Relaxed structures: MgPd2As

Films of MgPd2As were cut with (001) or (100) faces. Each has the bulk's composition, and bare surfaces. Indices refer to the conventional cell of the ordered crystal (Cmcm). The in-plane lattice was held at the bulk's, and all atoms relaxed.

MgPd2As (Cmcm), relaxed in PBEsol (VASP):
{"group": "Cmcm", "cell": {"a": 3.328, "b": 10.743, "c": 7.182}, "sites": [["As", "4c", 0, 0.2482, 0.25], ["Mg", "4c", 0, 0.0279, 0.75], ["Pd", "8f", 0, 0.368, 0.5501]]}

The (001) surface of MgPd2As (Cmcm), 10.8 Å film, relaxed in r2SCAN (VASP):
12
Lattice="3.3987 0 0 -1.6993 5.3458 0 0 0 23.0547" pbc="T T F"
Pd 1.699 1.356 6.652
As 0 2.733 7.746
Mg 1.699 5.06 8.126
Pd 1.699 1.452 9.407
Pd 0 3.877 10.076
Mg 0 0.275 11.527
As 1.699 2.674 11.527
Pd 0 3.877 12.979
Pd 1.699 1.452 13.648
Mg 1.699 5.06 14.928
As 0 2.733 15.309
Pd 1.699 1.356 16.402

The (001) surface of MgPd2As (Cmcm), 10.8 Å film, relaxed in PBEsol (VASP):
12
Lattice="3.328 0 0 -1.664 5.3719 0 0 0 23.0547" pbc="T T F"
Pd 1.664 1.333 6.655
As 0 2.726 7.764
Mg 1.664 5.083 8.111
Pd 1.664 1.479 9.416
Pd 0 3.913 10.064
Mg 0 0.289 11.527
As 1.664 2.708 11.527
Pd 0 3.913 12.991
Pd 1.664 1.479 13.638
Mg 1.664 5.083 14.943
As 0 2.726 15.291
Pd 1.664 1.333 16.399

The (100) surface of MgPd2As (Cmcm), 8.3 Å film, relaxed in r2SCAN (VASP):
40
Lattice="10.6917 0 0 0 7.2102 0 0 0 19.6577" pbc="T T F"
As 2.889 1.803 6.121
As 7.802 5.408 6.121
Pd 9.298 0.063 6.69
Mg 5.669 1.803 6.682
Pd 9.298 3.542 6.69
Pd 1.393 3.668 6.69
Mg 5.023 5.408 6.682
Pd 1.393 7.147 6.69
As 8.129 1.803 7.935
As 2.563 5.408 7.935
Pd 3.908 0.351 8.009
Pd 3.908 3.255 8.009
Pd 6.784 3.956 8.009
Pd 6.784 6.86 8.009
Mg 0.363 1.803 8.259
Mg 10.328 5.408 8.259
Pd 9.217 0.384 9.829
As 2.768 1.803 9.829
Mg 5.669 1.803 9.829
Pd 9.217 3.221 9.829
Pd 1.475 3.99 9.829
Mg 5.023 5.408 9.829
As 7.924 5.408 9.829
Pd 1.475 6.826 9.829
Mg 0.363 1.803 11.398
Mg 10.328 5.408 11.398
Pd 3.908 0.351 11.648
Pd 3.908 3.255 11.648
Pd 6.784 3.956 11.648
Pd 6.784 6.86 11.648
As 8.129 1.803 11.723
As 2.563 5.408 11.723
Pd 9.298 0.063 12.968
Mg 5.669 1.803 12.976
Pd 9.298 3.542 12.968
Pd 1.393 3.668 12.968
Mg 5.023 5.408 12.976
Pd 1.393 7.147 12.968
As 2.889 1.803 13.537
As 7.802 5.408 13.537

The (100) surface of MgPd2As (Cmcm), 8.3 Å film, relaxed in PBEsol (VASP):
40
Lattice="10.7438 0 0 0 7.1819 0 0 0 19.6577" pbc="T T F"
As 2.833 1.795 6.217
As 7.911 5.386 6.217
Mg 5.69 1.795 6.687
Mg 5.054 5.386 6.687
Pd 9.35 0.117 6.767
Pd 9.35 3.474 6.767
Pd 1.394 3.708 6.767
Pd 1.394 7.065 6.767
Pd 3.933 0.349 8.041
As 8.132 1.795 8.014
Pd 3.933 3.242 8.041
Pd 6.811 3.94 8.041
As 2.612 5.386 8.014
Pd 6.811 6.833 8.041
Mg 0.361 1.795 8.269
Mg 10.383 5.386 8.269
Pd 9.264 0.374 9.829
As 2.788 1.795 9.829
Mg 5.692 1.795 9.829
Pd 9.264 3.217 9.829
Pd 1.48 3.965 9.829
Mg 5.052 5.386 9.829
As 7.956 5.386 9.829
Pd 1.48 6.808 9.829
Mg 0.361 1.795 11.389
Mg 10.383 5.386 11.389
Pd 3.933 0.349 11.617
As 8.132 1.795 11.643
Pd 3.933 3.242 11.617
Pd 6.811 3.94 11.617
As 2.612 5.386 11.643
Pd 6.811 6.833 11.617
Pd 9.35 0.117 12.891
Pd 9.35 3.474 12.891
Pd 1.394 3.708 12.891
Pd 1.394 7.065 12.891
Mg 5.69 1.795 12.971
Mg 5.054 5.386 12.971
As 2.833 1.795 13.441
As 7.911 5.386 13.441
